Relaxed structures: In2GaP3

One point defect at a time was put into In2GaP3: Ga-on-P antisite (next to 4 In); P-on-In antisite (site 1 of 2); O interstitial. The perfect cell has 24 atoms. Its lattice was held, and the atoms relaxed.

In2GaP3 (Pmn21), relaxed in r2SCAN:
{"group": "Pmn2_1", "cell": {"a": 4.063, "b": 12.263, "c": 5.736}, "sites": [["Ga", "2a", 0, 0.5761, 0.0063], ["In", "2a", 0, 0.2623, 0.0007], ["In", "2a", 0, 0.9119, 0.9969], ["P", "2a", 0, 0.0863, 0.2361], ["P", "2a", 0, 0.4277, 0.2747], ["P", "2a", 0, 0.7364, 0.2354]]}

In2GaP3 (Pmn21), relaxed in PBEsol:
{"group": "Pmn2_1", "cell": {"a": 4.048, "b": 12.21, "c": 5.711}, "sites": [["Ga", "2a", 0, 0.5761, 0.0055], ["In", "2a", 0, 0.2623, 0.0008], ["In", "2a", 0, 0.9119, 0.9972], ["P", "2a", 0, 0.0864, 0.2363], ["P", "2a", 0, 0.4277, 0.2746], ["P", "2a", 0, 0.7365, 0.2357]]}

A neutral Ga-on-P antisite (next to 4 In) in In2GaP3 (Pmn21), 24-atom cell, spin-polarized, relaxed in r2SCAN:
24
Lattice="-4.0633 0 -5.7364 4.0633 0 -5.7364 0 -12.2631 0" pbc="T T T"
In -2.032 -11.172 -8.551
In -2.032 -3.235 -8.577
P 0.005 -7.022 -7.31
P 0.024 -11.191 -7.086
P 0.025 -3.26 -7.086
Ga 0.005 -5.215 -5.764
In 0.057 -1.092 -5.764
In 4.006 -1.092 -5.764
In 0.005 -9.041 -5.733
In 4.058 -9.041 -5.733
P -2.032 -5.295 -4.465
P 2.032 -5.251 -4.432
P -2.032 -8.958 -4.229
P 2.032 -9.035 -4.206
P 2.032 -1.062 -4.182
Ga -2.032 -1.034 -4.168
In -2.032 -11.089 -2.915
Ga 2.032 -7.068 -2.896
Ga -2.032 -7.045 -2.886
In -2.032 -3.273 -2.944
P -0.005 -7.022 -1.574
P -0.024 -11.191 -1.349
P -0.025 -3.26 -1.349
Ga -0.005 -5.215 -0.028

A neutral Ga-on-P antisite (next to 4 In) in In2GaP3 (Pmn21), 24-atom cell, spin-polarized, relaxed in PBEsol:
24
Lattice="-4.0476 0 -5.711 4.0476 0 -5.711 0 -12.2103 0" pbc="T T T"
In -2.024 -11.126 -8.515
In -2.024 -3.218 -8.541
P 0.003 -6.992 -7.279
P 0.024 -11.14 -7.056
P 0.025 -3.246 -7.058
In 0.005 -9.001 -5.708
In 4.043 -9.001 -5.708
Ga 0.006 -5.193 -5.735
In 0.05 -1.087 -5.741
In 3.997 -1.087 -5.741
P -2.024 -5.275 -4.449
P 2.024 -5.226 -4.413
P 2.024 -8.998 -4.19
P -2.024 -8.919 -4.214
P 2.024 -1.057 -4.168
Ga -2.024 -1.032 -4.144
In -2.024 -11.037 -2.894
Ga -2.024 -7.014 -2.864
Ga 2.024 -7.038 -2.882
In -2.024 -3.268 -2.923
P -0.003 -6.992 -1.568
P -0.024 -11.14 -1.345
P -0.025 -3.246 -1.347
Ga -0.006 -5.193 -0.024

A neutral P-on-In antisite (site 1 of 2) in In2GaP3 (Pmn21), 24-atom cell, relaxed in r2SCAN:
24
Lattice="-4.0633 0 -5.7364 4.0633 0 -5.7364 0 -12.2631 0" pbc="T T T"
In 0.049 -1.104 -11.33
In -2.032 -11.129 -8.558
In 2.032 -11.228 -8.466
P 2.032 -3.164 -8.432
P 0.047 -7.016 -7.415
P 0.112 -3.135 -7.126
P -0.04 -11.233 -7.009
Ga 0.02 -5.217 -5.871
In -0.008 -9.006 -5.765
In -0.049 -1.104 -5.593
P -2.032 -5.298 -4.679
P 2.032 -5.226 -4.484
P -2.032 -9.119 -4.233
P 2.032 -9.009 -4.24
P 2.032 -1.012 -4.184
P -2.032 -1.258 -3.92
Ga -2.032 -7.058 -3.085
Ga 2.032 -7.041 -2.929
In 2.032 -3.192 -2.902
P -0.047 -7.016 -1.679
P -0.112 -3.135 -1.389
P 0.04 -11.233 -1.273
Ga -0.02 -5.217 -0.135
In 0.008 -9.006 -0.028

A neutral P-on-In antisite (site 1 of 2) in In2GaP3 (Pmn21), 24-atom cell, relaxed in PBEsol:
24
Lattice="-4.0476 0 -5.711 4.0476 0 -5.711 0 -12.2103 0" pbc="T T T"
In 0.053 -1.106 -11.295
In -2.024 -11.085 -8.532
In 2.024 -11.192 -8.433
P 2.024 -3.195 -8.437
P 0.037 -6.983 -7.364
P 0.104 -3.13 -7.111
P -0.043 -11.185 -6.985
Ga 0.021 -5.178 -5.833
In -0.01 -8.973 -5.735
In -0.053 -1.106 -5.584
P -2.024 -5.23 -4.612
P 2.024 -5.196 -4.459
P -2.024 -9.073 -4.205
P 2.024 -8.968 -4.222
P 2.024 -1.009 -4.18
P -2.024 -1.265 -3.922
Ga -2.024 -7.022 -3.043
Ga 2.024 -7.006 -2.91
In 2.024 -3.171 -2.883
P -0.037 -6.983 -1.653
P -0.104 -3.13 -1.4
P 0.043 -11.185 -1.274
Ga -0.021 -5.178 -0.122
In 0.01 -8.973 -0.024

A neutral O interstitial in In2GaP3 (Pmn21), 24-atom cell, relaxed in r2SCAN:
25
Lattice="-4.0633 0 -5.7364 4.0633 0 -5.7364 0 -12.2631 0" pbc="T T T"
In 0 -9.038 -11.425
Ga 0 -5.51 -11.245
In -1.955 -3.275 -8.68
In 1.955 -3.275 -8.68
In -2.005 -11.272 -8.61
In 2.005 -11.272 -8.61
Ga -2.05 -7.192 -8.555
Ga 2.05 -7.192 -8.555
P 0 -7.145 -7.27
P 0 -11.307 -7.084
P 0 -3.361 -7.051
In 0 -9.167 -5.707
Ga 0 -5.341 -5.733
In 0 -1.182 -5.719
P -1.988 -5.413 -4.345
P 1.988 -5.413 -4.345
P -2.078 -1.112 -4.289
P 2.078 -1.112 -4.289
P -2.032 -9.109 -4.194
P 2.032 -9.109 -4.194
P 0 -2.88 -1.581
P 0 -7.054 -1.522
P 0 -11.05 -1.447
O 0 -3.727 -0.223
In 0 -0.85 -0.087

A neutral O interstitial in In2GaP3 (Pmn21), 24-atom cell, relaxed in PBEsol:
25
Lattice="-4.0476 0 -5.711 4.0476 0 -5.711 0 -12.2103 0" pbc="T T T"
In 0 -8.987 -11.375
Ga 0 -5.488 -11.193
In -1.994 -11.23 -8.576
In 1.994 -11.23 -8.576
In -1.947 -3.265 -8.64
In 1.947 -3.265 -8.64
Ga -2.039 -7.167 -8.515
Ga 2.039 -7.167 -8.515
P 0 -7.119 -7.239
P 0 -11.262 -7.052
P 0 -3.349 -7.019
In 0 -9.131 -5.683
Ga 0 -5.321 -5.704
In 0 -1.179 -5.693
P -1.979 -5.392 -4.325
P 1.979 -5.392 -4.325
P -2.073 -1.113 -4.272
P 2.073 -1.113 -4.272
P -2.025 -9.076 -4.178
P 2.025 -9.076 -4.178
P 0 -2.857 -1.572
P 0 -10.986 -1.451
P 0 -7.019 -1.522
O 0 -3.69 -0.197
In 0 -0.827 -0.092
